Relaxed structures: Mo4S7Se

One point defect at a time was put into Mo4S7Se: S-on-Se antisite; Mo vacancy (site 1 of 4); H interstitial. The perfect cell has 48 atoms. Its lattice was held, and the atoms relaxed.

A neutral S-on-Se antisite in Mo4S7Se (P3m1), 48-atom cell, relaxed in PBE+D3(BJ):
{"group": "P3m1", "cell": {"a": 6.329, "c": 24.341}, "sites": [["Mo", "1a", 0, 0, 0.1238], ["Mo", "1a", 0, 0, 0.6274], ["Mo", "1b", "1/3", "2/3", 0.3715], ["Mo", "1b", "1/3", "2/3", 0.8755], ["Mo", "3d", 0, 0.5, 0.1238], ["Mo", "3d", 0.3308, 0.1654, 0.3715], ["Mo", "3d", 0.3333, "1/6", 0.8755], ["Mo", "3d", 0.5001, 0.0001, 0.6272], ["S", "1a", 0, 0, 0.307], ["S", "1a", 0, 0, 0.4357], ["S", "1a", 0, 0, 0.8114], ["S", "1a", 0, 0, 0.9397], ["S", "1b", "1/3", "2/3", 0.0597], ["S", "1b", "1/3", "2/3", 0.188], ["S", "1b", "1/3", "2/3", 0.5632], ["S", "1b", "1/3", "2/3", 0.6914], ["S", "3d", 0, 0.5, 0.8114], ["S", "3d", 0.3327, 0.1664, 0.5631], ["S", "3d", 0.3333, 0.1667, 0.0597], ["S", "3d", 0.3334, 0.1667, 0.188], ["S", "3d", 0.3335, 0.1667, 0.6914], ["S", "3d", 0.5, 0, 0.9397], ["S", "3d", 0.5002, 0.0004, 0.3081], ["Se", "3d", 0.5, 0.0001, 0.4424]]}

A neutral Mo vacancy (site 1 of 4) in Mo4S7Se (P3m1), 48-atom cell, spin-polarized, relaxed in PBE+D3(BJ):
{"group": "P3m1", "cell": {"a": 6.329, "c": 24.341}, "sites": [["Mo", "1a", 0, 0, 0.6277], ["Mo", "1b", "1/3", "2/3", 0.3699], ["Mo", "1b", "1/3", "2/3", 0.8761], ["Mo", "3d", 0, 0.5, 0.6277], ["Mo", "3d", 0.3333, 0.1667, 0.3699], ["Mo", "3d", 0.3334, 0.1667, 0.8762], ["Mo", "3d", 0.5028, 0.0056, 0.124], ["S", "1a", 0, 0, 0.3064], ["S", "1a", 0, 0, 0.8121], ["S", "1a", 0, 0, 0.9403], ["S", "1b", "1/3", "2/3", 0.0606], ["S", "1b", "1/3", "2/3", 0.1875], ["S", "1b", "1/3", "2/3", 0.5635], ["S", "1b", "1/3", "2/3", 0.6918], ["S", "3d", 0.0001, 0.5, 0.9404], ["S", "3d", 0.3333, 0.1667, 0.6918], ["S", "3d", 0.3333, 0.1667, 0.5635], ["S", "3d", 0.3335, 0.1667, 0.1868], ["S", "3d", 0.3363, 0.1681, 0.0605], ["S", "3d", 0.5, 0.0001, 0.3063], ["S", "3d", 0.5001, 0.0001, 0.812], ["Se", "1a", 0, 0, 0.4409], ["Se", "3d", 0.5, 0, 0.4409]]}

A neutral H interstitial in Mo4S7Se (P3m1), 48-atom cell, relaxed in PBE+D3(BJ):
{"group": "P3m1", "cell": {"a": 6.329, "c": 24.341}, "sites": [["H", "1c", "2/3", "1/3", 0.6278], ["Mo", "1a", 0, 0, 0.1235], ["Mo", "1a", 0, 0, 0.6277], ["Mo", "1b", "1/3", "2/3", 0.3706], ["Mo", "1b", "1/3", "2/3", 0.8757], ["Mo", "3d", 0, 0.5, 0.1235], ["Mo", "3d", 0.0139, 0.5069, 0.6277], ["Mo", "3d", 0.3331, 0.1665, 0.3705], ["Mo", "3d", 0.3332, 0.1666, 0.8758], ["S", "1a", 0, 0, 0.3069], ["S", "1a", 0, 0, 0.8116], ["S", "1a", 0, 0, 0.9399], ["S", "1b", "1/3", "2/3", 0.0594], ["S", "1b", "1/3", "2/3", 0.1877], ["S", "1b", "1/3", "2/3", 0.5607], ["S", "1b", "1/3", "2/3", 0.6947], ["S", "3d", 0.0001, 0.5, 0.9399], ["S", "3d", 0.0001, 0.5001, 0.307], ["S", "3d", 0.3307, 0.1654, 0.6923], ["S", "3d", 0.3308, 0.1654, 0.5631], ["S", "3d", 0.3333, 0.1667, 0.0594], ["S", "3d", 0.3333, 0.1667, 0.1877], ["S", "3d", 0.5, 0.0001, 0.8116], ["Se", "1a", 0, 0, 0.4415], ["Se", "3d", 0.5001, 0.0002, 0.4415]]}
